Relaxed structures from a DFT study of Ag on Cd's site in CdS (F-43m)

They can include metastable forms and reference structures, such as a clean host or a free molecule. Learned potentials proposed many of the starting structures, and made any amorphous part.

A periodic cell (AgCd26S27, charge -1), relaxed in HSE06:
54
Lattice="-8.8163 0 8.8163 0 8.8163 8.8163 -8.8163 8.8163 0" pbc="T T T"
S -4.41 4.396 4.406
S -7.348 7.329 4.408
S -10.293 10.271 4.404
Cd -5.886 5.872 5.881
Cd -8.821 8.812 5.865
Cd -11.756 11.749 5.876
S -7.348 4.385 7.345
S -10.288 7.329 7.345
S -4.41 7.33 7.346
S -13.228 10.272 7.339
S -7.35 10.273 7.346
S -10.291 13.216 7.342
Ag -8.823 0.016 8.808
Cd -8.818 5.86 8.814
Cd -11.767 8.812 8.812
Cd -5.871 8.814 8.815
Cd -14.717 11.723 8.841
Cd -8.82 11.768 8.813
Cd -11.74 14.709 8.842
S -10.287 4.386 10.285
S -13.225 7.328 10.285
S -7.348 7.332 10.286
S -16.154 10.276 10.294
S -10.286 10.273 10.283
S -4.407 10.272 10.291
S -13.227 13.206 10.282
S -7.345 13.215 10.287
S -10.298 16.139 10.293
Cd -11.75 5.872 11.747
Cd -14.715 8.832 11.734
Cd -17.608 11.723 11.731
Cd -5.883 11.749 11.75
Cd -8.846 14.71 11.733
Cd -11.738 17.596 11.732
Cd -8.817 8.815 11.763
Cd -11.765 11.754 11.762
Cd -14.691 14.678 11.758
S -10.286 7.329 13.223
S -13.225 10.264 13.224
S -7.341 10.272 13.226
S -16.167 13.206 13.222
S -10.283 13.207 13.225
S -13.225 16.146 13.223
Cd -11.737 8.832 14.712
Cd -8.844 11.725 14.711
Cd -14.688 11.755 14.684
Cd -17.606 14.709 14.71
Cd -11.763 14.676 14.685
Cd -14.715 17.596 14.711
S -10.297 10.281 16.151
S -13.224 13.206 16.166
S -16.154 16.139 16.151
Cd -11.737 11.724 17.604
Cd -14.715 14.709 17.602

A periodic cell (AgCd26S27, net moment 1 μB), relaxed in HSE06:
54
Lattice="-8.8163 0 8.8163 0 8.8163 8.8163 -8.8163 8.8163 0" pbc="T T T"
Cd -5.884 5.858 0.028
Cd -8.788 5.854 2.939
Cd -2.95 5.877 2.94
S -4.408 4.379 4.405
S -7.338 7.332 4.4
S -10.274 10.265 4.391
Cd -11.758 5.884 5.877
Cd -5.87 5.876 5.868
Cd -0.036 5.857 5.874
Cd -8.811 8.805 5.868
Cd -11.774 11.715 5.861
S -7.339 4.407 7.339
S -10.285 7.341 7.347
S -4.398 7.332 7.336
S -7.343 10.267 7.342
S -10.299 13.171 7.333
S -13.245 10.265 7.36
Cd -5.904 2.939 8.838
Cd -8.819 5.868 8.813
Cd -2.938 5.857 8.785
Cd -11.765 8.806 8.821
Cd -5.871 8.803 8.805
Cd -8.818 11.733 8.813
Ag -8.814 17.604 8.818
S -10.236 16.112 10.239
S -10.292 4.405 10.292
S -13.238 7.336 10.293
S -7.349 7.338 10.281
S -16.172 10.278 10.283
S -10.292 10.269 10.29
S -4.389 10.263 10.268
S -13.222 13.229 10.286
S -7.337 13.171 10.296
Cd -8.797 2.942 11.735
Cd -14.713 8.848 11.74
Cd -2.9 8.812 11.713
Cd -5.88 5.885 11.754
Cd -8.826 8.804 11.757
Cd -5.862 11.715 11.763
Cd -11.762 11.756 11.756
S -10.298 7.333 13.228
S -13.225 10.282 13.224
S -7.362 10.268 13.235
S -16.162 13.229 13.229
S -10.29 13.228 13.218
S -13.225 16.181 13.225
Cd -11.739 8.847 14.706
Cd -5.921 8.817 14.728
Cd -14.693 11.755 14.689
Cd -8.84 11.757 14.711
S -10.275 10.272 16.165
S -13.231 13.228 16.162
S -16.215 16.115 16.206
Cd -11.731 11.753 17.604

A periodic cell (AgCd26S27, charge +3, net moment 2 μB), relaxed in HSE06:
54
Lattice="-8.8163 0 8.8163 0 8.8163 8.8163 -8.8163 8.8163 0" pbc="T T T"
Cd -3.04 3.093 0.245
Cd -5.84 2.942 2.968
Cd -0.265 3.097 3.029
Cd -5.669 8.514 3.154
S -4.41 4.471 4.4
S -7.421 7.344 4.393
S -10.334 10.258 4.39
Cd -3.165 8.51 5.645
Cd -2.981 2.951 5.836
Cd -8.55 3.085 5.79
Cd -8.826 14.569 5.841
Cd -11.731 5.84 5.902
Cd -5.842 5.98 5.854
Cd -8.846 8.858 5.887
Cd -5.921 11.712 5.901
S -7.323 4.599 7.332
S -10.324 7.379 7.311
S -13.249 10.259 7.296
S -10.298 13.16 7.333
S -4.374 7.347 7.424
S -7.355 10.254 7.353
S -9.509 1.89 8.118
Cd -5.776 3.094 8.573
Cd -8.817 6.058 8.81
Cd -11.752 8.862 8.785
Cd -5.885 8.857 8.835
Cd -8.82 11.728 8.81
Cd -11.775 14.564 8.825
Cd -5.867 14.564 8.804
Ag -8.831 17.13 8.815
S -8.09 1.908 9.546
S -13.265 7.353 10.197
S -10.311 4.603 10.294
S -7.31 7.378 10.315
S -10.281 10.256 10.274
S -4.383 10.251 10.328
S -13.268 13.123 10.306
S -7.339 13.155 10.295
S -10.332 15.975 10.35
Cd -5.905 5.845 11.728
Cd -8.793 8.857 11.735
Cd -11.716 11.709 11.73
Cd -11.799 5.985 11.763
Cd -8.813 14.555 11.792
Cd -11.763 17.574 11.767
S -10.22 7.345 13.231
S -13.233 10.261 13.22
S -7.301 10.253 13.237
S -16.16 13.125 13.168
S -13.224 16.064 13.226
S -10.291 13.113 13.289
Cd -14.69 17.575 14.682
S -13.182 13.121 16.146
S -16.124 15.985 16.105

A periodic cell (AgCd26S27, charge +1), relaxed in HSE06:
54
Lattice="-8.8163 0 8.8163 0 8.8163 8.8163 -8.8163 8.8163 0" pbc="T T T"
Cd -5.851 2.965 2.965
Cd -5.713 8.539 3.103
S -4.413 4.498 4.404
S -7.436 7.363 4.386
S -10.319 10.331 4.354
Cd -3.136 8.523 5.681
Cd -2.972 2.971 5.843
Cd -8.778 14.569 5.836
Cd -5.862 5.992 5.852
Cd -8.871 8.907 5.855
Cd -5.897 11.743 5.9
Cd -8.672 3.015 5.985
S -7.336 4.644 7.336
S -10.333 7.414 7.299
S -13.278 10.33 7.312
S -10.297 13.19 7.336
S -4.392 7.358 7.43
S -7.353 10.271 7.35
S -9.542 1.694 8.092
Cd -5.97 3.03 8.674
Cd -8.818 6.089 8.815
Cd -11.776 8.907 8.761
Cd -8.819 11.76 8.813
Cd -5.842 14.567 8.77
Ag -8.871 16.759 8.762
Cd -5.862 8.903 8.864
Cd -11.796 14.569 8.858
Cd -11.649 3.015 8.96
S -8.05 1.724 9.58
S -13.248 7.364 10.194
S -10.297 4.644 10.295
S -7.3 7.411 10.333
S -10.282 10.272 10.28
S -4.357 10.324 10.315
S -13.315 13.097 10.297
S -7.338 13.19 10.293
S -10.425 15.955 10.424
Cd -8.958 3.03 11.661
Cd -11.732 11.743 11.737
Cd -11.783 5.993 11.768
Cd -8.768 8.902 11.771
Cd -8.86 14.567 11.792
Cd -14.694 14.677 11.755
Cd -11.77 17.604 11.767
S -16.153 13.098 13.133
S -10.204 7.358 13.24
S -13.233 10.244 13.216
S -13.222 16.114 13.227
S -7.318 10.325 13.275
S -10.287 13.091 13.325
Cd -11.753 14.672 14.695
Cd -14.683 17.604 14.679
S -16.027 15.956 16.022
S -13.124 13.091 16.16

A periodic cell (AgCd26S27, charge +3, net moment 2 μB), relaxed in DD-RSH-CAM:
54
Lattice="-8.8163 0 8.8163 0 8.8163 8.8163 -8.8163 8.8163 0" pbc="T T T"
Cd -3.047 3.098 0.25
Cd -5.839 2.944 2.969
Cd -0.271 3.102 3.037
Cd -5.679 8.528 3.144
S -4.411 4.476 4.4
S -7.419 7.347 4.393
S -10.333 10.257 4.394
Cd -3.155 8.525 5.655
Cd -2.982 2.952 5.836
Cd -8.545 3.09 5.782
Cd -8.836 14.559 5.827
Cd -11.725 5.836 5.909
Cd -5.845 5.978 5.857
Cd -8.843 8.857 5.89
Cd -5.919 11.705 5.9
S -7.327 4.598 7.336
S -10.324 7.382 7.311
S -13.245 10.258 7.296
S -10.298 13.159 7.333
S -4.373 7.351 7.422
S -7.355 10.255 7.353
S -9.502 1.913 8.123
Cd -5.768 3.099 8.568
Cd -8.817 6.062 8.81
Cd -11.749 8.86 8.788
Cd -5.887 8.856 8.833
Cd -8.82 11.723 8.811
Cd -11.789 14.553 8.815
Cd -5.853 14.553 8.814
Ag -8.832 17.125 8.814
S -8.095 1.929 9.54
S -13.265 7.357 10.199
S -10.307 4.604 10.29
S -7.31 7.381 10.315
S -10.281 10.256 10.274
S -4.387 10.25 10.327
S -13.268 13.121 10.311
S -7.34 13.154 10.294
S -10.338 15.954 10.356
Cd -5.912 5.841 11.722
Cd -8.796 8.855 11.732
Cd -11.718 11.702 11.732
Cd -11.796 5.983 11.76
Cd -8.803 14.544 11.806
Cd -11.765 17.584 11.768
S -10.221 7.348 13.231
S -13.233 10.26 13.22
S -7.302 10.252 13.233
S -16.155 13.123 13.168
S -13.224 16.058 13.226
S -10.296 13.111 13.289
Cd -14.688 17.585 14.68
S -13.182 13.119 16.141
S -16.118 15.965 16.1

A periodic cell (AgCd26S27, charge +2, net moment 1 μB), relaxed in DD-RSH-CAM:
54
Lattice="-8.8163 0 8.8163 0 8.8163 8.8163 -8.8163 8.8163 0" pbc="T T T"
Cd -3.04 3.079 0.219
Cd -5.835 2.946 2.947
Cd -0.281 3.08 3.02
Cd -5.684 8.515 3.146
S -4.409 4.476 4.402
S -7.427 7.337 4.407
S -10.345 10.263 4.399
Cd -3.147 8.513 5.652
Cd -8.533 3.07 5.798
Cd -8.795 14.574 5.845
Cd -2.981 2.952 5.857
Cd -5.832 5.988 5.873
Cd -8.85 8.869 5.888
Cd -5.924 11.725 5.897
S -7.311 4.601 7.342
S -10.33 7.378 7.31
S -13.261 10.262 7.296
S -10.302 13.177 7.331
S -4.354 7.349 7.444
S -7.353 10.263 7.359
S -9.495 1.86 8.12
Cd -5.775 3.082 8.594
Cd -8.817 6.062 8.811
Cd -11.759 8.87 8.78
Cd -5.877 8.866 8.843
Cd -8.819 11.753 8.812
Cd -5.912 14.594 8.752
Ag -8.841 17.025 8.814
Cd -11.732 14.59 8.874
S -8.109 1.881 9.535
S -13.281 7.352 10.178
S -10.321 4.601 10.282
S -7.305 7.377 10.316
S -10.282 10.265 10.27
S -4.369 10.255 10.329
S -13.269 13.121 10.308
S -7.332 13.173 10.297
S -10.361 15.999 10.417
Cd -11.806 5.989 11.746
Cd -8.787 8.868 11.736
Cd -11.712 11.724 11.734
Cd -14.704 14.665 11.745
Cd -8.841 14.56 11.788
Cd -11.771 17.547 11.784
S -16.166 13.105 13.141
S -10.212 7.338 13.218
S -13.231 10.261 13.218
S -7.288 10.26 13.226
S -13.227 16.071 13.229
S -10.285 13.095 13.316
Cd -11.748 14.66 14.702
Cd -14.686 17.55 14.669
S -16.104 16.016 16.044
S -13.183 13.12 16.143

A periodic cell (AgCd26S27, charge +1, net moment 2 μB), relaxed in DD-RSH-CAM:
54
Lattice="-8.8163 0 8.8163 0 8.8163 8.8163 -8.8163 8.8163 0" pbc="T T T"
Cd -5.858 5.865 0.03
Cd -5.88 2.949 2.936
Cd -0.015 2.921 2.937
Cd -2.936 5.842 2.928
Cd -2.958 0.057 2.96
Cd -8.789 5.862 2.965
Cd -5.847 8.76 2.97
S -4.407 4.39 4.408
S -7.347 7.325 4.431
S -10.278 10.276 4.428
Cd -2.98 8.779 5.834
Cd -5.859 0.059 5.858
Cd -2.936 2.955 5.881
Cd -5.884 5.843 5.881
Cd -11.741 5.875 5.893
Cd -0.038 5.879 5.855
Cd -8.809 8.81 5.896
Cd -5.883 11.741 5.878
S -4.432 7.332 7.342
S -7.348 10.282 7.348
S -7.362 4.371 7.353
S -10.282 7.333 7.352
S -13.206 10.276 7.355
S -10.277 13.225 7.355
Ag -8.829 0.021 8.806
Cd -5.881 2.92 8.8
Cd -8.817 5.872 8.815
Cd -2.956 5.88 8.777
Cd -11.736 8.81 8.823
Cd -5.895 8.812 8.81
Cd -8.816 11.747 8.817
Cd -2.937 11.727 8.807
S -10.279 4.371 10.27
S -13.203 7.326 10.283
S -7.353 7.335 10.281
S -16.149 10.195 10.302
S -10.285 10.283 10.284
S -4.422 10.274 10.277
S -13.225 13.218 10.284
S -7.353 13.22 10.282
S -10.269 16.179 10.288
Cd -5.893 5.883 11.74
Cd -8.822 8.814 11.737
Cd -11.754 11.741 11.75
S -10.291 7.331 13.197
S -13.235 10.285 13.213
S -7.355 10.277 13.21
S -16.163 13.217 13.223
S -10.297 13.213 13.221
S -13.224 16.15 13.226
Cd -8.826 11.731 14.693
S -10.314 10.205 16.128
S -13.229 13.213 16.156
S -16.166 16.18 16.175

A periodic cell (AgCd26S27, charge -1), relaxed in DD-RSH-CAM:
54
Lattice="-8.8163 0 8.8163 0 8.8163 8.8163 -8.8163 8.8163 0" pbc="T T T"
S -4.41 4.396 4.406
S -7.348 7.329 4.409
S -10.294 10.272 4.405
Cd -5.885 5.871 5.881
Cd -8.821 8.812 5.866
Cd -11.756 11.749 5.876
S -7.348 4.387 7.345
S -10.288 7.329 7.345
S -4.412 7.33 7.346
S -13.227 10.272 7.339
S -7.35 10.273 7.346
S -10.291 13.215 7.341
Ag -8.823 0.014 8.808
Cd -8.818 5.86 8.815
Cd -11.767 8.812 8.812
Cd -5.871 8.814 8.816
Cd -14.715 11.725 8.839
Cd -8.82 11.767 8.813
Cd -11.742 14.707 8.841
S -10.287 4.387 10.285
S -13.223 7.328 10.285
S -7.348 7.332 10.286
S -16.148 10.283 10.301
S -10.286 10.273 10.283
S -4.408 10.273 10.291
S -13.227 13.206 10.283
S -7.345 13.214 10.287
S -10.305 16.132 10.3
Cd -11.75 5.871 11.748
Cd -14.713 8.829 11.736
Cd -17.61 11.725 11.733
Cd -8.845 14.708 11.735
Cd -11.74 17.597 11.734
Cd -8.817 8.814 11.763
Cd -5.882 11.749 11.751
Cd -11.765 11.753 11.761
Cd -14.691 14.678 11.758
S -10.286 7.33 13.222
S -13.226 10.265 13.224
S -7.341 10.273 13.225
S -16.167 13.207 13.222
S -10.283 13.207 13.224
S -13.225 16.146 13.223
Cd -11.738 8.829 14.711
Cd -8.842 11.726 14.709
Cd -14.688 11.754 14.684
Cd -17.608 14.706 14.708
Cd -11.763 14.676 14.686
Cd -14.713 17.597 14.709
S -10.304 10.288 16.145
S -16.148 16.132 16.144
S -13.224 13.207 16.165
Cd -11.739 11.726 17.606
Cd -14.713 14.707 17.604

A periodic cell (AgCd26S27, net moment 1 μB), relaxed in DD-RSH-CAM:
54
Lattice="-8.8163 0 8.8163 0 8.8163 8.8163 -8.8163 8.8163 0" pbc="T T T"
Cd -5.878 5.852 0.036
Cd -2.901 0.002 2.898
Cd -8.78 5.849 2.944
Cd -2.95 5.875 2.94
S -4.408 4.38 4.405
S -7.337 7.334 4.402
S -10.273 10.267 4.393
Cd -11.757 5.883 5.878
Cd -5.87 5.875 5.868
Cd -0.043 5.852 5.869
Cd -8.81 8.804 5.868
Cd -11.775 11.714 5.86
S -7.339 4.409 7.338
S -10.285 7.342 7.348
S -4.4 7.334 7.335
S -7.343 10.268 7.342
S -10.299 13.168 7.333
S -13.244 10.267 7.362
Cd -5.903 2.941 8.838
Cd -8.819 5.867 8.813
Cd -2.943 5.851 8.777
Cd -11.764 8.805 8.822
Cd -5.872 8.803 8.805
Cd -8.818 11.73 8.813
Ag -8.814 17.606 8.818
S -10.236 16.103 10.239
S -10.293 4.407 10.292
S -13.236 7.338 10.294
S -7.35 7.339 10.28
S -16.167 10.284 10.289
S -10.292 10.27 10.29
S -4.39 10.265 10.266
S -13.221 13.23 10.287
S -7.338 13.168 10.296
Cd -8.798 2.943 11.736
Cd -14.712 8.847 11.741
Cd -5.881 5.885 11.753
Cd -8.826 8.804 11.757
Cd -5.861 11.715 11.764
Cd -11.762 11.754 11.756
S -10.299 7.335 13.226
S -13.225 10.283 13.224
S -7.364 10.27 13.233
S -16.161 13.231 13.23
S -10.291 13.229 13.217
S -13.226 16.182 13.225
Cd -11.741 8.846 14.705
Cd -5.92 8.823 14.727
Cd -14.693 11.754 14.689
Cd -8.84 11.759 14.71
S -10.28 10.278 16.159
S -13.233 13.229 16.161
S -16.215 16.106 16.206
Cd -11.731 11.754 17.605

A periodic cell (AgCd26S27, charge +1), relaxed in DD-RSH-CAM:
54
Lattice="-8.8163 0 8.8163 0 8.8163 8.8163 -8.8163 8.8163 0" pbc="T T T"
Cd -5.852 2.967 2.965
Cd -5.73 8.557 3.086
S -4.413 4.501 4.404
S -7.434 7.365 4.385
S -10.32 10.332 4.355
Cd -3.121 8.541 5.696
Cd -2.972 2.973 5.844
Cd -8.775 14.566 5.829
Cd -5.865 5.991 5.854
Cd -8.871 8.905 5.854
Cd -5.896 11.741 5.898
Cd -8.67 3.013 5.985
S -7.338 4.644 7.338
S -10.334 7.416 7.298
S -13.277 10.332 7.312
S -7.352 10.271 7.35
S -10.297 13.194 7.337
S -4.39 7.36 7.429
S -9.539 1.699 8.096
Cd -5.971 3.028 8.672
Cd -8.818 6.091 8.815
Cd -11.777 8.906 8.761
Cd -8.819 11.759 8.813
Cd -5.835 14.565 8.768
Ag -8.87 16.756 8.763
Cd -5.861 8.901 8.864
Cd -11.803 14.566 8.86
Cd -11.649 3.013 8.962
S -8.054 1.725 9.577
S -13.249 7.366 10.196
S -10.295 4.644 10.293
S -7.299 7.413 10.334
S -10.282 10.271 10.28
S -4.358 10.325 10.316
S -13.319 13.093 10.299
S -7.339 13.193 10.293
S -10.433 15.946 10.433
Cd -8.96 3.028 11.66
Cd -11.733 11.741 11.739
Cd -11.781 5.991 11.765
Cd -8.769 8.901 11.772
Cd -8.861 14.564 11.798
Cd -14.694 14.677 11.755
Cd -11.771 17.603 11.768
S -16.151 13.094 13.129
S -10.206 7.36 13.241
S -13.234 10.241 13.215
S -13.222 16.115 13.227
S -7.318 10.326 13.275
S -10.29 13.087 13.329
Cd -11.754 14.673 14.695
Cd -14.681 17.604 14.677
S -16.018 15.947 16.014
S -13.12 13.087 16.158
